Computed properties of BGe2As (I-42d)

BGe2As was derived from BSi2As (I-42d) by replacing Si by Ge.

The geometry is from HSE06 (VASP, 520 eV cutoff) under symmetry constraints. Single-point runs followed with MN12-L (VASP). Values from r2SCAN (VASP) and the machine-learned potential PET-MAD-S 1.6 follow a separate relaxation.

Computing times, on virtual CPUs of a shared Intel Xeon server
Method | k-points | One run
HSE06 (VASP) | 3×3×3 | 10 min on 8 CPUs
r2SCAN (VASP) | 7×7×7 | 3.4 min on 2 CPUs
MN12-L (VASP) | 7×7×7 | 9.9 min on 4 CPUs
MS2 (VASP) | 7×7×7 | 3.8 min on 1 CPU
PET-MAD-S 1.6 | n/a | under 1 s on 1 CPU
One run is the wall time to compute the 8-atom cell from scratch, at fixed geometry with those k-points, plus any analysis of its bands, orbitals and charges, which differs between methods. Semilocal runs correct the energies, forces and stresses of HSE06 (VASP) for a coarse k-mesh, and a single run's time leaves them out.

MN12-L is a nonseparable meta-GGA of the Minnesota family, fitted to molecules and solids. MN12-L typically makes a semiconductor's gap 0.8 eV too narrow. The HSE06 k-mesh is coarse, which can put its gap about 0.05 eV off.

Tetragonal, I-42d (No. 122), with a = 5.241 Å, c = 10.359 Å
B 4a (0, 0, 0)
Ge 8d (1/4, 0.311, 0.3750)
As 4b (0, 0, 1/2)

Ge has 2 As at 2.46 and 2 B at 2.09 Å.

Band gap (eV): HSE06 gives 0.66, r2SCAN gives 0.30, MN12-L gives 0.37
Formation energy (eV/atom): HSE06 gives 0.029, r2SCAN gives 0.033, PET-MAD-S 1.6 gives 0.059
Volume per atom (Å³): HSE06 gives 17.78, r2SCAN gives 17.85, PET-MAD-S 1.6 gives 17.83
Bulk modulus (GPa): PET-MAD-S 1.6 gives 89
Harmonic-mean electron mass (m_e): r2SCAN gives 0.275
Harmonic-mean hole mass (m_e): r2SCAN gives 0.18

In HSE06 the valence edge is mainly B p, As p and Ge p. PBEsol in the program GPAW disagrees on the band gap, giving 0.00 eV.

At 0 K, PET-MAD-S 1.6 finds no imaginary vibration in a supercell of 64 atoms. In HSE06 it is unstable against its elements.